Crystal record: La2Sc6SbAs7 (Imm2)

La2Sc6SbAs7 was modelled from YSc3Sb4 (Cmmm) by replacing 87.5% of the Sb by As in an ordered pattern, then replacing Y by La.

The geometry is from r2SCAN (VASP, 500 eV cutoff) under symmetry constraints. Values from PBEsol (VASP) and the machine-learned potential SevenNet-l3i5 follow a separate relaxation.

Computing times, on virtual CPUs of a shared Intel Xeon server
Method | k-points | One run
r2SCAN (VASP) | 4×4×4 | 5.1 min on 8 CPUs
PBEsol (VASP) | 4×4×4 | 1.8 min on 12 CPUs
HSE06 (VASP) | 2×2×2 | 9 min on 12 CPUs
SevenNet-l3i5 | n/a | under 1 s on 1 CPU
One run is the wall time to compute the 16-atom cell from scratch, at fixed geometry with those k-points, plus any analysis of its bands, orbitals and charges, which differs between methods.

The crystal is orthorhombic (Imm2). Its primitive cell in POSCAR format:
La2Sc6SbAs7
1.0
0 0 8.1358
4.0568 -5.7074 4.0679
4.0568 5.7074 4.0679
Sc La As Sb
6 2 7 1
Direct
0.5035 0.5062 0.5062
0.9842 0.5062 0.5062
0.9988 0.0013 0.5012
0.5047 0.9897 0.5009
0.9988 0.5012 0.0013
0.5047 0.5009 0.9897
0.0089 0.9946 0.9946
0.5018 0.9946 0.9946
0.9817 0.2683 0.2683
0.5174 0.7326 0.7326
0.02 0.73 0.73
0.5011 0.7405 0.2593
0.9991 0.7405 0.2593
0.5011 0.2593 0.7405
0.9991 0.2593 0.7405
0.4751 0.2749 0.2749

La has 5 As at 2.92 to 2.99 and 1 Sb at 3.07 Å.

Property | r2SCAN | PBEsol | SevenNet-l3i5
Formation energy (eV/atom) | −1.525 | −1.310 | −1.313
Volume per atom (Å³) | 23.55 | 22.67 | 23.44
Bulk modulus (GPa) | n/a | n/a | 72

It has no band gap in r2SCAN. PBEsol in the program GPAW has no result, as it didn't converge within the allowed steps.

At 0 K, SevenNet-l3i5 finds no imaginary vibration at the zone centre.